Crystal record: Ga3Sb3N4As2 (Cm)

Ga3Sb3N4As2 was built from Ga3Al3N4As2 (Cm; itself made from GaN by substitution) by replacing Al by Sb.

Structure relaxed by PBE in the program VASP. Relaxed separately: the machine-learned potential PET-OMat-S.

Computing times, on virtual CPUs of a shared server
Method | k-points | One run
PBE (VASP) | 9×5×9 | 3.9 min on 6 CPUs
r2SCAN (VASP) | 9×5×9 | 4.8 min on 16 CPUs
PET-OMat-S | n/a | under 1 s on 1 CPU
One run is the wall time to compute the 12-atom cell from scratch, at fixed geometry with those k-points, plus any analysis of its bands, orbitals and charges, which differs between methods.

An atom moved by 1.2 Å as the cell relaxed, so its bonds may not be those that it was built with.

The crystal is monoclinic (Cm). Its primitive cell in extended XYZ format, in Å:
12
Lattice="0.0002 3.6609 -0.0008 5.9453 -0.0002 0.107 -0.0957 1.8281 -10.2537" pbc="T T T"
N 5.265 1.83 -1.086
N 4.574 3.659 -5.556
N 2.157 1.829 -5.718
N 5.304 1.829 -7.449
Sb 5.671 3.66 -2.267
Sb 5.716 1.829 -5.298
Sb 5.641 3.659 -8.675
Ga 3.285 1.83 -1.021
Ga 2.773 3.66 -4.924
Ga 3.205 1.829 -7.396
As 2.408 3.66 -2.378
As 2.475 3.659 -8.877

Method | Formation energy (eV/atom) | Volume per atom (Å³)
PBE | 0.257 | 18.59
PET-OMat-S | 0.238 | 18.61

It has no band gap in PBE.

At 0 K, PET-OMat-S finds it unstable against strain. In PBE it is unstable against its elements.